Relaxed structures: Pd2AuSn4

Films of Pd2AuSn4 were cut with (0001) or (10-11) faces. Each has the bulk's composition, and bare surfaces. Indices refer to the conventional cell of the ordered crystal (R-3m). The in-plane lattice was held at the bulk's, and all atoms relaxed.

The (0001) surface of Pd2AuSn4 (R-3m), 9.2 Å film, relaxed in r2SCAN:
7
Lattice="4.3688 0 0 -2.1844 3.7835 0 0 0 20.4018" pbc="T T F"
Sn 0 0 6.529
Pd 2.184 1.261 7.434
Sn 0 2.522 8.701
Au 2.184 1.261 10.201
Sn 0 0 11.701
Pd 2.184 1.261 12.968
Sn 0 2.522 13.873

The (0001) surface of Pd2AuSn4 (R-3m), 9.2 Å film, relaxed in PBEsol:
7
Lattice="4.3457 0 0 -2.1728 3.7635 0 0 0 20.4018" pbc="T T F"
Sn 0 0 6.565
Pd 2.173 1.254 7.455
Sn 0 2.509 8.748
Au 2.173 1.254 10.201
Sn 0 0 11.653
Pd 2.173 1.254 12.947
Sn 0 2.509 13.837
